Relaxed structures: CdZnTe2

Biaxial strain was applied to CdZnTe2 in the (001) plane. Positive strain is tensile. The atoms and the rest of the lattice relaxed, so that the only stress is the imposed one.

CdZnTe2 (P-4m2), relaxed in PW91 (GPAW):
{"group": "P-4m2", "cell": {"a": 4.493, "c": 6.415}, "sites": [["Cd", "1d", 0, 0, 0.5], ["Te", "2g", 0, 0.5, 0.7694], ["Zn", "1b", 0.5, 0.5, 0]]}

CdZnTe2 (P-4m2), relaxed in revTPSS (VASP):
{"group": "P-4m2", "cell": {"a": 4.443, "c": 6.36}, "sites": [["Cd", "1d", 0, 0, 0.5], ["Te", "2g", 0, 0.5, 0.7709], ["Zn", "1b", 0.5, 0.5, 0]]}

CdZnTe2 (P-4m2), -1% biaxial strain in the (001) plane, relaxed in PBE (VASP):
{"group": "P-4m2", "cell": {"a": 4.464, "c": 6.518}, "sites": [["Cd", "1d", 0, 0, 0.5], ["Te", "2g", 0, 0.5, 0.7699], ["Zn", "1b", 0.5, 0.5, 0]]}

CdZnTe2 (P-4m2), -1% biaxial strain in the (001) plane, relaxed in PW91 (GPAW):
{"group": "P-4m2", "cell": {"a": 4.448, "c": 6.489}, "sites": [["Cd", "1d", 0, 0, 0.5], ["Te", "2g", 0, 0.5, 0.7694], ["Zn", "1b", 0.5, 0.5, 0]]}

CdZnTe2 (P-4m2), -1% biaxial strain in the (001) plane, relaxed in revTPSS (VASP):
{"group": "P-4m2", "cell": {"a": 4.399, "c": 6.439}, "sites": [["Cd", "1d", 0, 0, 0.5], ["Te", "2g", 0, 0.5, 0.7708], ["Zn", "1b", 0.5, 0.5, 0]]}

CdZnTe2 (P-4m2), -2% biaxial strain in the (001) plane, relaxed in PBE (VASP):
{"group": "P-4m2", "cell": {"a": 4.419, "c": 6.592}, "sites": [["Cd", "1d", 0, 0, 0.5], ["Te", "2g", 0, 0.5, 0.7698], ["Zn", "1b", 0.5, 0.5, 0]]}

CdZnTe2 (P-4m2), -2% biaxial strain in the (001) plane, relaxed in PW91 (GPAW):
{"group": "P-4m2", "cell": {"a": 4.403, "c": 6.562}, "sites": [["Cd", "1d", 0, 0, 0.5], ["Te", "2g", 0, 0.5, 0.7694], ["Zn", "1b", 0.5, 0.5, 0]]}

CdZnTe2 (P-4m2), -2% biaxial strain in the (001) plane, relaxed in revTPSS (VASP):
{"group": "P-4m2", "cell": {"a": 4.354, "c": 6.515}, "sites": [["Cd", "1d", 0, 0, 0.5], ["Te", "2g", 0, 0.5, 0.7707], ["Zn", "1b", 0.5, 0.5, 0]]}

CdZnTe2 (P-4m2), -3% biaxial strain in the (001) plane, relaxed in PBE (VASP):
{"group": "P-4m2", "cell": {"a": 4.374, "c": 6.665}, "sites": [["Cd", "1d", 0, 0, 0.5], ["Te", "2g", 0, 0.5, 0.7698], ["Zn", "1b", 0.5, 0.5, 0]]}

CdZnTe2 (P-4m2), -3% biaxial strain in the (001) plane, relaxed in PW91 (GPAW):
{"group": "P-4m2", "cell": {"a": 4.358, "c": 6.634}, "sites": [["Cd", "1d", 0, 0, 0.5], ["Te", "2g", 0, 0.5, 0.7694], ["Zn", "1b", 0.5, 0.5, 0]]}

CdZnTe2 (P-4m2), -3% biaxial strain in the (001) plane, relaxed in revTPSS (VASP):
{"group": "P-4m2", "cell": {"a": 4.31, "c": 6.591}, "sites": [["Cd", "1d", 0, 0, 0.5], ["Te", "2g", 0, 0.5, 0.7707], ["Zn", "1b", 0.5, 0.5, 0]]}

CdZnTe2 (P-4m2), -3% biaxial strain in the (001) plane, other dimensions held, relaxed in PBE (VASP):
{"group": "P-4m2", "cell": {"a": 4.374, "c": 6.444}, "sites": [["Cd", "1d", 0, 0, 0.5], ["Te", "2g", 0, 0.5, 0.7703], ["Zn", "1b", 0.5, 0.5, 0]]}

CdZnTe2 (P-4m2), -3% biaxial strain in the (001) plane, other dimensions held, relaxed in PW91 (GPAW):
{"group": "P-4m2", "cell": {"a": 4.358, "c": 6.415}, "sites": [["Cd", "1d", 0, 0, 0.5], ["Te", "2g", 0, 0.5, 0.7698], ["Zn", "1b", 0.5, 0.5, 0]]}

CdZnTe2 (P-4m2), -3% biaxial strain in the (001) plane, other dimensions held, relaxed in revTPSS (VASP):
{"group": "P-4m2", "cell": {"a": 4.31, "c": 6.36}, "sites": [["Cd", "1d", 0, 0, 0.5], ["Te", "2g", 0, 0.5, 0.7712], ["Zn", "1b", 0.5, 0.5, 0]]}
